Relaxed structures: Mn2NiIn3

Biaxial strain was applied to Mn2NiIn3 in the (110) plane. Positive strain is tensile. The atoms and the rest of the lattice relaxed, so that the only stress is the imposed one.

Mn2NiIn3 (P4/mmm), +1% biaxial strain in the (110) plane, spin-polarized, relaxed in PBEsol (Quantum ESPRESSO):
{"group": "Cmmm", "cell": {"a": 4.209, "b": 4.285, "c": 10.781}, "sites": [["In", "2c", 0, 0.5, 0.5], ["In", "4l", 0, 0.5, 0.1524], ["Mn", "4k", 0, 0, 0.3241], ["Ni", "2a", 0, 0, 0]]}

Mn2NiIn3 (P4/mmm), +2% biaxial strain in the (110) plane, spin-polarized, relaxed in PBEsol (Quantum ESPRESSO):
{"group": "Cmmm", "cell": {"a": 4.174, "b": 4.327, "c": 10.888}, "sites": [["In", "2c", 0, 0.5, 0.5], ["In", "4l", 0, 0.5, 0.1521], ["Mn", "4k", 0, 0, 0.324], ["Ni", "2a", 0, 0, 0]]}

Mn2NiIn3 (P4/mmm), +3% biaxial strain in the (110) plane, spin-polarized, relaxed in PBEsol (Quantum ESPRESSO):
{"group": "Cmmm", "cell": {"a": 4.14, "b": 4.37, "c": 10.994}, "sites": [["In", "2c", 0, 0.5, 0.5], ["In", "4l", 0, 0.5, 0.1518], ["Mn", "4k", 0, 0, 0.324], ["Ni", "2a", 0, 0, 0]]}

Mn2NiIn3 (P4/mmm), +3% biaxial strain in the (110) plane, other dimensions held, spin-polarized, relaxed in PBEsol (Quantum ESPRESSO):
{"group": "Cmmm", "cell": {"a": 4.242, "b": 4.37, "c": 10.994}, "sites": [["In", "2c", 0, 0.5, 0.5], ["In", "4l", 0, 0.5, 0.1505], ["Mn", "4k", 0, 0, 0.3229], ["Ni", "2a", 0, 0, 0]]}
